Computed properties of Sc5TiRu8In2 (P2/m)

Sc5TiRu8In2 was derived from Hf3Ru4In (R-3m) by replacing 83.3% of the Hf by Sc in an ordered pattern, then replacing Hf by Ti.

The DFT code relaxed the cell in r2SCAN, with the DFT code's soft PAW datasets, plane waves to 500 eV, Gaussian smearing of 0.1 eV. A copy was also relaxed with the hybrid HSE06, PBEsol and the machine-learned potential MACE-MPA-0.

Computing times, on virtual CPUs of a shared AMD EPYC server
Method | k-points | One run
r2SCAN | 7×4×4 | 2 min on 1 CPU
PBEsol | 7×4×4 | 73 s on 1 CPU
r2SCAN+SOC | 7×4×4 | 2.2 min on 6 CPUs
HSE06 | 7×4×4 | 2.4 min on 8 CPUs
MACE-MPA-0 | n/a | under 1 s on 1 CPU
One run is the wall time to compute the 16-atom cell from scratch, at fixed geometry with those k-points, plus any analysis of its bands, orbitals and charges, which differs between methods.

HSE06 tends to make a metal's bands too wide and its moments too large, so a GGA is often nearer to measurement. The density of states is a broadened average over interpolated bands, and can be 20% or more from the value at the Fermi level itself.

Property | r2SCAN | HSE06 | PBEsol | MACE-MPA-0
Formation energy (eV/atom) | −0.504 | −0.616 | −0.420 | −0.442
Volume per atom (Å³) | 16.05 | 15.94 | 15.71 | 16.41
Bulk modulus (GPa) | 167 | n/a | 172 | 146
Density of states within 0.4 eV of E_F (states/eV per atom) | 0.76 | 0.47 | 0.83 | n/a
Shear modulus (GPa) | 74 | n/a | 73 | 66
Debye temperature from elasticity (K) | 389 | n/a | 387 | 370
Highest phonon at Γ (cm⁻¹) | n/a | n/a | 294 | 242

It has no band gap in r2SCAN, and the states at the Fermi level are mainly Ru d. It has none in HSE06 either.

At 0 K, PBEsol finds no imaginary vibration at the zone centre.

data_Sc5TiRu8In2
_symmetry_space_group_name_H-M 'P2/m'
_symmetry_Int_Tables_number 10
_cell_length_a 7.761
_cell_length_b 4.5
_cell_length_c 7.809
_cell_angle_alpha 90
_cell_angle_beta 109.67
_cell_angle_gamma 90
loop_
_atom_site_label
_atom_site_fract_x
_atom_site_fract_y
_atom_site_fract_z
Ru1 0.3592 0 0.1191
Ru2 0.3715 0.5 0.6247
Ru3 0.8789 0.5 0.1192
Ru4 0.1215 0 0.3649
In1 0.5 0.5 0
In2 0.5 0 0.5
Ti1 0 0 0
Sc1 0 0.5 0.5
Sc2 0.7445 0 0.2476
Sc3 0.2534 0.5 0.2508